Relaxed structures: CsAg3S2

The amount of Cl in CsAg3S2 was varied, by putting it in place of one S atom (site 1 of 2) in cells of 36, 24 and 12 atoms. In each cell the atoms and the lattice relaxed.

CsAg3S2 (C2/m), relaxed in PBEsol:
{"group": "C2/m", "cell": {"a": 15.816, "b": 4.247, "c": 8.972, "beta": 112.92}, "sites": [["Ag", "4i", 0.0593, 0, 0.4035], ["Ag", "4i", 0.0935, 0.5, 0.6427], ["Ag", "4i", 0.1893, 0.5, 0.4179], ["Cs", "4i", 0.1352, 0, 0.0423], ["S", "4i", 0.0223, 0.5, 0.2317], ["S", "4i", 0.1913, 0, 0.6894]]}

Cl substituting for S (site 1 of 2) in CsAg3S2 (C2/m), 8.33% Cl, relaxed in PBEsol:
36
Lattice="-3.4331 0 8.3644 -7.8813 -6.3417 -0.0341 7.8813 -6.3417 0.0341" pbc="T T T"
Cs -5.87 -6.331 0.307
Cs 2.011 -4.239 0.341
Cs 1.939 -8.456 0.433
S -0.423 -10.576 1.912
S -0.423 -6.335 1.912
S -0.412 -2.114 1.91
S -4.089 -8.456 2.568
S -4.1 -4.227 2.618
S 3.782 -6.342 2.652
Ag -2.708 -10.571 2.974
Ag -2.708 -6.34 2.974
Ag -2.672 -2.114 2.957
Ag -0.52 -8.456 3.293
Ag -8.345 -6.369 3.311
Ag -0.463 -4.201 3.345
Ag -6.332 -8.456 3.492
Ag 1.507 -6.374 3.547
Ag -6.374 -4.195 3.513
Ag 2.914 -8.456 4.795
Ag -4.969 -6.344 4.857
Ag 2.912 -4.226 4.891
Ag -2.906 -8.456 4.959
Ag 4.886 -6.351 5.019
Ag -2.995 -4.218 4.985
Ag -0.774 -10.558 5.242
Ag -0.774 -6.353 5.242
Ag -0.759 -2.114 5.368
S -7.254 -6.311 5.697
S 0.628 -4.258 5.731
S -2.979 -10.553 6.414
Cl 0.76 -8.456 6.371
S -2.979 -6.358 6.414
S -3.033 -2.114 6.424
Cs -5.43 -8.456 7.957
Cs 2.518 -6.28 8.084
Cs -5.363 -4.289 8.05

Cl substituting for S (site 1 of 2) in CsAg3S2 (C2/m), 12.5% Cl, relaxed in PBEsol:
24
Lattice="-7.8748 2.1046 -0.0469 0.0041 8.4336 -0.0055 -4.4571 -2.1052 -8.4735" pbc="T T T"
Cs -10.314 0 -8.194
Cs -10.378 4.214 -8.072
S -4.904 4.22 -6.596
S -4.838 0.008 -6.534
S -8.54 2.105 -5.877
S -8.576 6.33 -5.808
Ag -7.123 -0.01 -5.493
Ag -7.158 4.23 -5.488
Ag -4.956 6.333 -5.166
Ag -4.927 2.121 -5.127
Ag -2.993 4.293 -4.949
Ag -2.914 -0.074 -4.844
Ag -9.387 8.344 -3.672
Ag -9.419 4.315 -3.64
Ag -7.53 2.106 -3.503
Ag -7.285 6.325 -3.428
Ag -5.219 4.203 -3.193
Ag -5.234 8.444 -3.192
S -3.82 2.092 -2.73
S -7.429 4.202 -2.036
Cl -3.688 6.305 -2.046
S -7.454 8.44 -2.022
Cs -1.926 8.514 -0.365
Cs -1.922 4.134 -0.335

Cl substituting for S (site 1 of 2) in CsAg3S2 (C2/m), 25% Cl, relaxed in PBEsol:
12
Lattice="0 -4.171 0 -7.7465 2.0855 -0.0441 3.3678 0 -8.7443" pbc="T T T"
Cs -2.427 -2.085 -8.341
S -4.774 0 -6.863
S -0.671 0 -6.021
Ag 0.734 -2.085 -5.661
Ag -4.87 -2.085 -5.356
Ag -2.917 0 -5.091
Ag -1.558 -2.085 -3.736
Ag 0.415 0 -3.625
Ag -5.128 0 -3.415
Cl -3.701 -2.085 -2.139
S 0.443 -2.085 -2.134
Cs -1.816 0 -0.348
